Relaxed structures from a DFT study of N on O's site in Al2O3 (R-3c)

They can include metastable forms and reference structures, such as a clean host or a free molecule. Learned potentials proposed many of the starting structures, and made any amorphous part.

A periodic cell (Al32NO47, charge -1), relaxed in DD-RSH-CAM:
80
Lattice="-4.7595 -8.2436 0 -9.5189 0 0 -4.7595 -2.7479 -8.6638" pbc="T T T"
Al -14.28 -8.248 -8.424
Al -9.517 -8.239 -8.429
Al -11.902 -4.118 -8.418
Al -7.127 -4.117 -8.42
O -13.348 -9.621 -7.585
O -8.6 -9.597 -7.62
O -15.923 -8.36 -7.574
O -11.173 -8.35 -7.592
O -13.551 -6.764 -7.586
O -8.791 -6.75 -7.584
O -10.973 -5.494 -7.578
O -6.22 -5.509 -7.592
O -13.565 -4.259 -7.614
O -8.784 -4.233 -7.584
O -11.148 -2.631 -7.613
O -6.395 -2.63 -7.581
Al -11.902 -6.873 -6.736
Al -7.136 -6.879 -6.737
Al -9.522 -2.748 -6.737
Al -4.707 -2.74 -6.706
Al -11.897 -9.624 -6.26
Al -14.279 -5.483 -6.259
Al -9.513 -5.498 -6.254
Al -16.678 -9.648 -6.216
O -14.98 -9.728 -5.419
O -10.292 -9.703 -5.408
O -12.628 -8.136 -5.42
O -7.869 -8.103 -5.417
O -15.199 -6.87 -5.414
O -10.439 -6.873 -5.418
O -12.627 -5.642 -5.416
O -7.867 -5.608 -5.413
O -10.222 -4.017 -5.413
O -5.535 -4.042 -5.426
N -12.846 -2.749 -5.415
O -8.064 -2.749 -5.416
Al -9.518 -8.258 -4.574
Al -14.273 -8.244 -4.578
Al -11.918 -4.095 -4.616
Al -7.137 -4.118 -4.572
Al -11.894 -6.863 -4.096
Al -7.142 -6.868 -4.096
Al -4.706 -2.756 -4.125
Al -9.522 -2.75 -4.095
O -6.214 -8.246 -3.255
O -11.165 -5.38 -3.258
O -6.393 -2.865 -3.252
O -10.979 -8.232 -3.241
O -13.549 -6.989 -3.249
O -8.79 -6.975 -3.247
O -6.414 -5.389 -3.24
O -8.588 -4.12 -3.248
O -3.84 -4.144 -3.212
O -11.145 -2.864 -3.219
O -8.785 -1.262 -3.248
O -4.047 -1.236 -3.218
Al -9.52 -5.493 -2.409
Al -4.757 -5.503 -2.403
Al -7.127 -1.381 -2.412
Al -2.382 -1.379 -2.414
Al -14.273 -8.249 -1.928
Al -9.518 -8.241 -1.923
Al -11.901 -4.125 -1.945
Al -7.132 -4.123 -1.931
O -12.623 -8.362 -1.087
O -7.862 -8.355 -1.078
O -10.247 -6.754 -1.085
O -5.49 -6.758 -1.096
O -12.816 -5.497 -1.084
O -8.061 -5.498 -1.085
O -10.246 -4.243 -1.084
O -5.489 -4.239 -1.073
O -7.863 -2.642 -1.091
O -3.106 -2.634 -1.083
O -10.443 -1.373 -1.086
O -5.683 -1.378 -1.082
Al -11.902 -6.869 -0.224
Al -7.132 -6.871 -0.237
Al -9.518 -2.753 -0.245
Al -4.755 -2.745 -0.241

A periodic cell (Al32NO47, charge +1), relaxed in DD-RSH-CAM:
80
Lattice="-4.7595 -8.2436 0 -9.5189 0 0 -4.7595 -2.7479 -8.6638" pbc="T T T"
Al -14.292 -8.217 -8.404
Al -9.543 -8.218 -8.419
Al -11.927 -4.103 -8.387
Al -7.159 -4.124 -8.439
O -13.379 -9.614 -7.594
O -8.617 -9.589 -7.575
O -15.938 -8.33 -7.566
O -11.199 -8.341 -7.599
O -13.555 -6.722 -7.572
O -8.805 -6.725 -7.596
O -10.984 -5.472 -7.583
O -6.22 -5.475 -7.591
O -8.803 -4.218 -7.597
O -6.459 -2.624 -7.625
O -13.554 -4.166 -7.507
O -11.198 -2.616 -7.543
Al -4.844 -2.666 -6.756
Al -11.902 -6.85 -6.741
Al -7.153 -6.829 -6.743
Al -9.534 -2.747 -6.722
Al -11.958 -9.597 -6.278
Al -16.611 -9.528 -6.253
Al -9.537 -5.481 -6.269
Al -14.27 -5.482 -6.246
O -10.333 -9.73 -5.47
O -7.87 -8.059 -5.458
O -14.97 -9.705 -5.409
O -12.63 -8.108 -5.41
O -10.452 -6.868 -5.425
O -15.2 -6.85 -5.408
O -12.617 -5.578 -5.395
O -7.894 -5.604 -5.418
O -10.25 -4.006 -5.403
O -5.54 -4.025 -5.42
O -8.077 -2.752 -5.416
N -12.786 -2.511 -5.117
Al -9.53 -8.271 -4.672
Al -14.268 -8.226 -4.565
Al -7.207 -4.155 -4.577
Al -11.854 -4.137 -4.482
Al -11.884 -6.886 -4.096
Al -7.137 -6.888 -4.095
Al -4.875 -2.971 -4.11
Al -9.497 -2.739 -4.09
O -3.688 -1.633 -3.843
O -6.199 -8.267 -3.261
O -10.883 -8.315 -3.249
O -8.794 -7.08 -3.239
O -13.526 -7.005 -3.233
O -11.158 -5.419 -3.226
O -6.423 -5.399 -3.247
O -3.843 -4.195 -3.212
O -8.591 -4.137 -3.246
O -11.08 -2.932 -3.175
O -6.425 -2.887 -3.23
O -8.766 -1.264 -3.234
Al -9.513 -5.487 -2.403
Al -4.77 -5.536 -2.387
Al -7.127 -1.39 -2.389
Al -2.283 -1.435 -2.428
Al -14.256 -8.249 -1.922
Al -11.902 -4.151 -1.879
Al -7.144 -4.134 -1.912
Al -9.592 -8.128 -1.822
O -7.904 -8.393 -1.167
O -12.607 -8.358 -1.067
O -5.496 -6.768 -1.091
O -12.839 -5.501 -1.056
O -8.084 -5.51 -1.094
O -10.243 -4.241 -1.056
O -5.501 -4.239 -1.078
O -7.867 -2.626 -1.058
O -3.119 -2.627 -1.125
O -10.436 -1.369 -1.077
O -5.648 -1.363 -1.119
O -10.287 -6.716 -1.046
Al -7.15 -6.875 -0.262
Al -11.939 -6.854 -0.204
Al -9.529 -2.747 -0.234
Al -4.768 -2.742 -0.247

A periodic cell (Al32NO47, charge +4, atomic moments summing to 0.8 μB), relaxed in r2SCAN:
80
Lattice="-4.7595 -8.2436 0 -9.5189 0 0 -4.7595 -2.7479 -8.6638" pbc="T T T"
Al -14.255 -8.219 -8.411
Al -9.484 -8.165 -8.387
Al -11.852 -4.168 -8.388
Al -7.21 -4.105 -8.404
Al -4.751 -2.726 -8.227
O -13.365 -9.611 -7.583
O -8.573 -9.58 -7.595
O -11.141 -8.356 -7.596
O -15.918 -8.287 -7.614
O -13.537 -6.732 -7.578
O -8.765 -6.718 -7.559
O -10.96 -5.513 -7.553
O -6.212 -5.435 -7.606
O -13.517 -4.217 -7.604
O -8.817 -4.217 -7.56
O -11.211 -2.626 -7.556
O -6.436 -2.624 -7.64
Al -11.892 -6.891 -6.734
Al -7.108 -6.787 -6.737
Al -9.541 -2.734 -6.73
Al -16.608 -9.463 -6.394
Al -11.912 -9.662 -6.315
Al -14.238 -5.425 -6.299
Al -9.522 -5.499 -6.185
O -5.535 -3.865 -5.453
O -10.25 -9.835 -5.389
O -15.062 -9.72 -5.441
O -7.869 -8.151 -5.42
O -12.6 -8.149 -5.437
O -10.432 -6.909 -5.392
O -15.19 -6.8 -5.44
O -12.627 -5.563 -5.411
O -7.849 -5.577 -5.397
O -10.293 -4.001 -5.393
O -8.085 -2.738 -5.416
N -4.768 -2.749 -5.221
Al -14.28 -8.217 -4.688
Al -9.475 -8.248 -4.527
Al -7.189 -4.079 -4.521
Al -11.817 -4.272 -4.434
Al -11.871 -6.933 -4.092
Al -7.128 -6.829 -4.095
Al -9.542 -2.735 -4.102
O -6.206 -8.219 -3.285
O -13.532 -6.99 -3.279
O -11.213 -2.843 -3.272
O -8.8 -1.259 -3.278
O -10.975 -8.28 -3.217
O -8.774 -6.977 -3.244
O -11.15 -5.438 -3.206
O -6.383 -5.368 -3.223
O -3.78 -4.193 -3.218
O -8.609 -4.105 -3.242
O -6.459 -2.854 -3.191
O -3.988 -1.211 -3.211
Al -4.732 -2.762 -2.906
Al -4.732 -5.558 -2.401
Al -9.492 -5.498 -2.409
Al -7.198 -1.372 -2.393
Al -2.336 -1.309 -2.408
Al -14.274 -8.242 -2.131
Al -9.504 -8.192 -1.9
Al -11.86 -4.152 -1.864
Al -7.175 -4.123 -1.897
O -3.174 -2.63 -1.156
O -7.856 -8.357 -1.085
O -10.233 -6.749 -1.068
O -12.83 -5.492 -1.071
O -8.056 -5.487 -1.079
O -10.231 -4.219 -1.087
O -5.44 -4.166 -1.149
O -7.858 -2.615 -1.07
O -5.651 -1.407 -1.119
O -12.736 -8.327 -0.999
O -5.432 -6.856 -1.001
O -10.366 -1.282 -1.018
Al -7.186 -6.851 -0.252
Al -11.856 -6.822 -0.281
Al -9.495 -2.784 -0.245
Al -4.76 -2.733 -0.112
